Relaxed structures: GdCo3B2

In GdCo3B2, one B atom in 12 was replaced by C or Cl. All runs used one cell of 36 atoms, in which the atoms and the lattice relaxed.

GdCo3B2 (P6/mmm), spin-polarized, relaxed in LDA:
{"group": "P6/mmm", "cell": {"a": 4.931, "c": 2.934}, "sites": [["B", "2c", "1/3", "2/3", 0], ["Co", "3g", 0, 0.5, 0.5], ["Gd", "1a", 0, 0, 0]]}

C substituting for B in GdCo3B2 (P6/mmm), 1 in 12, spin-polarized, relaxed in LDA:
{"group": "R32", "cell": {"a": 8.525, "c": 17.592}, "sites": [["B", "3b", 0, 0, 0.5], ["B", "6c", 0, 0, 0.1652], ["B", "6c", 0, 0, 0.3342], ["B", "9d", 0, 0.3402, 0], ["B", "9e", 0, 0.3369, 0.5], ["C", "3a", 0, 0, 0], ["Co", "18f", 0.0003, 0.1676, 0.4179], ["Co", "18f", 0.0006, 0.166, 0.7502], ["Co", "18f", 0.0008, 0.1655, 0.9212], ["Gd", "9d", 0, 0.6647, 0], ["Gd", "9e", 0, 0.6652, 0.5]]}
